Cu2CdSnSe3Te (Ama2)

This crystal was derived from Cu2CdSnSe3Te (Cm) by rearranging the Se and Te atoms into a pattern of space group Ama2.

Structure relaxed by r2SCAN in the program VASP. Also run on that structure: the hybrid HSE06 (VASP). Relaxed separately: PBEsol (GPAW).

Computing times, on virtual CPUs of a shared Intel Xeon server
Method | k-points | One run
r2SCAN (VASP) | 4×4×3 | not given
r2SCAN (GPAW) | 4×4×3 | 21 min on 8 CPUs
PBEsol (GPAW) | 4×4×3 | 3.2 min on 6 CPUs
r2SCAN0 (VASP) | 2×2×2 | not given
HSE06 (VASP) | 2×2×2 | not given
One run is the wall time to compute the 16-atom cell from scratch, at fixed geometry with those k-points, plus any analysis of its bands, orbitals and charges, which differs between methods.

Spin-orbit coupling is left out of the properties listed below, though the crystal holds Te.

Property | Method and value
Band gap (eV) | r2SCAN gives 0.00, HSE06 gives 0.39, PBEsol gives 0.00
Formation energy (eV/atom) | r2SCAN gives −0.393, PBEsol gives −0.285
Volume per atom (Å³) | r2SCAN gives 25.99, PBEsol gives 25.34

It has no band gap in r2SCAN.

At 0 K, the machine-learned potential PET-OMAD-S finds no imaginary vibration at the zone centre. In r2SCAN another ordering, of space group Cm, lies 6 meV/atom lower.

The crystal is orthorhombic (Ama2). Its primitive cell in extended XYZ format, in Å:
16
Lattice="0.0032 -4.2153 -5.8615 -0.0051 4.2153 -5.8615 8.4145 0.0083 -0.0014" pbc="T T T"
Cu 4.221 2.006 -6.036
Cu 0.018 -2.214 -5.793
Cu 4.225 -2.21 -5.794
Cu 0.013 2.001 -6.036
Se 4.284 -0.135 -7.138
Se 0.078 -0.073 -1.276
Se 2.121 -2.142 -4.531
Se 6.329 -2.277 -4.531
Se 8.368 -0.131 -7.139
Se 4.162 -0.069 -1.276
Te 6.325 1.986 -4.614
Te 2.117 2.025 -4.614
Cd 2.119 -0.007 -8.71
Cd 6.327 -0.198 -2.849
Sn 6.326 -0.082 -8.749
Sn 2.12 -0.122 -2.887

Cd has 3 Se at 2.68 and 1 Te at 2.81 Å; Sn has 3 Se at 2.60 and 1 Te at 2.76 Å.